Relaxed structures: TaNiP

Films of TaNiP with (100) faces were cut to different thicknesses. Each has the bulk's composition, and bare surfaces. The in-plane lattice was held at the bulk's, and all atoms relaxed.

The (100) surface of TaNiP (Pnma), 6.0 Å film, relaxed in r2SCAN:
12
Lattice="3.5598 0 0 0 7.0607 0 0 0 18.6524" pbc="T T F"
P 0.89 2.772 6.566
Ni 2.67 3.98 7.03
Ta 2.67 1.237 7.644
Ta 0.89 5.813 7.917
Ni 0.89 3.006 8.853
P 2.67 4.374 9.173
P 0.89 0.843 9.479
Ni 2.67 6.537 9.8
Ta 2.67 2.282 10.736
Ta 0.89 4.768 11.008
Ni 0.89 0.45 11.622
P 2.67 6.302 12.087

The (100) surface of TaNiP (Pnma), 6.0 Å film, relaxed in PBEsol:
12
Lattice="3.5536 0 0 0 7.0334 0 0 0 18.6524" pbc="T T F"
P 0.888 2.757 6.579
Ni 2.665 3.961 7.012
Ta 2.665 1.233 7.658
Ta 0.888 5.793 7.93
Ni 0.888 2.999 8.851
P 2.665 4.355 9.167
P 0.888 0.839 9.485
Ni 2.665 6.516 9.802
Ta 2.665 2.277 10.722
Ta 0.888 4.75 10.994
Ni 0.888 0.445 11.64
P 2.665 6.274 12.074

The (100) surface of TaNiP (Pnma), 6.0 Å film, relaxed in r2SCAN+rVV10:
12
Lattice="3.5531 0 0 0 7.0411 0 0 0 18.6524" pbc="T T F"
P 0.888 2.767 6.566
Ni 2.665 3.976 7.032
Ta 2.665 1.236 7.647
Ta 0.888 5.791 7.917
Ni 0.888 2.996 8.854
P 2.665 4.357 9.175
P 0.888 0.836 9.477
Ni 2.665 6.517 9.798
Ta 2.665 2.271 10.736
Ta 0.888 4.756 11.006
Ni 0.888 0.456 11.62
P 2.665 6.287 12.086

The (100) surface of TaNiP (Pnma), 9.1 Å film, relaxed in r2SCAN:
18
Lattice="3.5598 0 0 0 7.0607 0 0 0 21.6771" pbc="T T F"
P 0.89 2.7 6.516
Ni 2.67 3.865 6.993
Ta 2.67 1.17 7.661
Ta 0.89 5.863 7.954
Ni 0.89 3.016 8.795
P 2.67 4.422 9.091
P 0.89 0.848 9.503
Ni 2.67 6.561 9.926
Ta 2.67 2.346 10.711
Ta 0.89 4.715 10.966
Ni 0.89 0.499 11.751
P 2.67 6.213 12.174
P 0.89 2.639 12.586
Ni 2.67 4.045 12.882
Ta 2.67 1.198 13.723
Ta 0.89 5.891 14.016
Ni 0.89 3.196 14.684
P 2.67 4.36 15.161

The (100) surface of TaNiP (Pnma), 9.1 Å film, relaxed in PBEsol:
18
Lattice="3.5536 0 0 0 7.0334 0 0 0 21.6771" pbc="T T F"
P 0.888 2.687 6.543
Ni 2.665 3.856 6.991
Ta 2.665 1.173 7.679
Ta 0.888 5.83 7.971
Ni 0.888 3.008 8.808
P 2.665 4.402 9.104
P 0.888 0.843 9.504
Ni 2.665 6.541 9.934
Ta 2.665 2.33 10.713
Ta 0.888 4.704 10.964
Ni 0.888 0.493 11.743
P 2.665 6.19 12.173
P 0.888 2.631 12.573
Ni 2.665 4.025 12.869
Ta 2.665 1.203 13.706
Ta 0.888 5.86 13.998
Ni 0.888 3.178 14.686
P 2.665 4.346 15.134

The (100) surface of TaNiP (Pnma), 9.1 Å film, relaxed in r2SCAN+rVV10:
18
Lattice="3.5531 0 0 0 7.0411 0 0 0 21.6771" pbc="T T F"
P 0.888 2.697 6.52
Ni 2.665 3.862 6.999
Ta 2.665 1.169 7.665
Ta 0.888 5.844 7.956
Ni 0.888 3.008 8.799
P 2.665 4.408 9.097
P 0.888 0.844 9.505
Ni 2.665 6.544 9.927
Ta 2.665 2.337 10.712
Ta 0.888 4.704 10.966
Ni 0.888 0.497 11.75
P 2.665 6.197 12.172
P 0.888 2.633 12.58
Ni 2.665 4.033 12.878
Ta 2.665 1.197 13.721
Ta 0.888 5.872 14.012
Ni 0.888 3.179 14.678
P 2.665 4.344 15.157

The (100) surface of TaNiP (Pnma), 12.1 Å film, relaxed in r2SCAN:
24
Lattice="3.5598 0 0 0 7.0607 0 0 0 24.7018" pbc="T T F"
P 0.89 2.725 6.516
Ni 2.67 3.895 6.98
Ta 2.67 1.195 7.648
Ta 0.89 5.876 7.943
Ni 0.89 3.026 8.793
P 2.67 4.432 9.084
P 0.89 0.859 9.489
Ni 2.67 6.576 9.909
Ta 2.67 2.356 10.701
Ta 0.89 4.713 10.959
Ni 0.89 0.502 11.742
P 2.67 6.209 12.143
P 0.89 2.679 12.559
Ni 2.67 4.032 12.96
Ta 2.67 1.183 13.743
Ta 0.89 5.887 14.001
Ni 0.89 3.046 14.792
P 2.67 4.39 15.212
P 0.89 0.902 15.618
Ni 2.67 6.557 15.909
Ta 2.67 2.345 16.759
Ta 0.89 4.725 17.054
Ni 0.89 0.365 17.721
P 2.67 6.255 18.186

The (100) surface of TaNiP (Pnma), 12.1 Å film, relaxed in PBEsol:
24
Lattice="3.5536 0 0 0 7.0334 0 0 0 24.7018" pbc="T T F"
P 0.888 2.709 6.551
Ni 2.665 3.888 6.986
Ta 2.665 1.198 7.675
Ta 0.888 5.843 7.97
Ni 0.888 3.019 8.813
P 2.665 4.412 9.106
P 0.888 0.853 9.5
Ni 2.665 6.555 9.928
Ta 2.665 2.34 10.708
Ta 0.888 4.703 10.965
Ni 0.888 0.494 11.747
P 2.665 6.185 12.154
P 0.888 2.668 12.548
Ni 2.665 4.011 12.955
Ta 2.665 1.187 13.737
Ta 0.888 5.857 13.994
Ni 0.888 3.039 14.774
P 2.665 4.37 15.202
P 0.888 0.895 15.596
Ni 2.665 6.535 15.889
Ta 2.665 2.326 16.732
Ta 0.888 4.715 17.027
Ni 0.888 0.372 17.716
P 2.665 6.226 18.151

The (100) surface of TaNiP (Pnma), 12.1 Å film, relaxed in r2SCAN+rVV10:
24
Lattice="3.5531 0 0 0 7.0411 0 0 0 24.7018" pbc="T T F"
P 0.888 2.719 6.524
Ni 2.665 3.89 6.99
Ta 2.665 1.192 7.656
Ta 0.888 5.856 7.948
Ni 0.888 3.017 8.801
P 2.665 4.417 9.093
P 0.888 0.855 9.495
Ni 2.665 6.557 9.914
Ta 2.665 2.347 10.706
Ta 0.888 4.702 10.962
Ni 0.888 0.499 11.745
P 2.665 6.193 12.143
P 0.888 2.673 12.558
Ni 2.665 4.02 12.957
Ta 2.665 1.182 13.74
Ta 0.888 5.867 13.996
Ni 0.888 3.037 14.788
P 2.665 4.376 15.207
P 0.888 0.897 15.608
Ni 2.665 6.538 15.901
Ta 2.665 2.336 16.753
Ta 0.888 4.712 17.046
Ni 0.888 0.37 17.712
P 2.665 6.24 18.178
